Monoclinic CuAgZnSiS2Te2 from first principles

CuAgZnSiS2Te2 was built from Cu2ZnSiS2Te2 (Fmm2) by replacing 50% of the Cu by Ag in an ordered pattern.

HSE06: hybrid DFT (VASP), gave the structure
r2SCAN: meta-GGA DFT (VASP), relaxed for itself
SevenNet-0: machine-learned potential, relaxed for itself

Computing times, on virtual CPUs of a shared AMD EPYC server
Method | k-points | One run
HSE06 (VASP) | 3×3×3 | 9.9 min on 16 CPUs
r2SCAN (VASP) | 8×8×8 | 7.5 min on 16 CPUs
r2SCAN+D3(BJ) (VASP) | 8×8×8 | 12 min on 12 CPUs
M06-SX (VASP) | 3×3×3 | 11 min on 16 CPUs
SevenNet-0 | n/a | under 1 s on 1 CPU
One run is the wall time to compute the 8-atom cell from scratch, at fixed geometry with those k-points, plus any analysis of its bands, orbitals and charges, which differs between methods. Semilocal runs correct the energies, forces and stresses of HSE06 (VASP) and M06-SX (VASP) for a coarse k-mesh, and a single run's time leaves them out.

Spin-orbit coupling is left out of the properties listed below, though the crystal holds Te. The formation energy's elemental references include the S8 molecule. The HSE06 k-mesh is coarse, which can put its gap about 0.05 eV off.

The crystal is monoclinic (C2). Its primitive cell in POSCAR format:
CuAgZnSiS2Te2
1.0
0.0445 4.1359 5.8286
3.9539 0.0439 5.8286
3.9983 4.1798 0
Si S Ag Cu Zn Te
1 2 1 1 1 2
Direct
0.2882 0.2882 0.7118
0.6354 0.1514 0.3961
0.1514 0.6354 0.8172
0.4994 0.4994 0.0006
0.0022 0.0022 0.4978
0.7852 0.7852 0.2148
0.3852 0.9292 0.0919
0.9292 0.3852 0.5937

At 0 K, SevenNet-0 finds no imaginary vibration in a supercell of 64 atoms. Its HSE06 energy of mixing from Cu2ZnSiS2Te2 and Ag2ZnSiS2Te2 in the Fmm2 structure is +5 meV/atom.

Method | Band gap (eV) | Formation energy (eV/atom) | Volume per atom (Å³) | Bulk modulus (GPa)
HSE06 | 0.91 | −0.394 | 23.83 | n/a
r2SCAN | 0.40 | −0.359 | 23.52 | n/a
SevenNet-0 | n/a | −0.328 | 24.20 | 49

OptB88-vdW in the program VASP disagrees on the band gap, giving 0.00 eV. PBEsol in the program GPAW disagrees on the band gap, giving 0.04 eV.